Relaxed structures: Cd2SSe

Superlattices of Cd2SSe and Cd2TeSe were built with (100) interfaces. Each has n planes of S and then n of Te, and n was varied. Indices refer to the conventional cell of the ordered crystal (C2/m). Each stands free: its atoms and lattice relaxed, so the two kinds of layer share one in-plane lattice. The two pure crystals are given unstrained, in the same structure.

Cd2TeSe (C2/m), unstable to distortion according to a learned potential, relaxed in PBE (GPAW):
{"group": "C2/m", "cell": {"a": 13.965, "b": 4.162, "c": 7.395, "beta": 100.6}, "sites": [["Cd", "2a", 0, 0, 0], ["Cd", "2d", 0, 0.5, 0.5], ["Cd", "4i", 0.2476, 0.5, 0.2853], ["Se", "4i", 0.1277, 0, 0.3558], ["Te", "4i", 0.1233, 0.5, 0.8503]]}
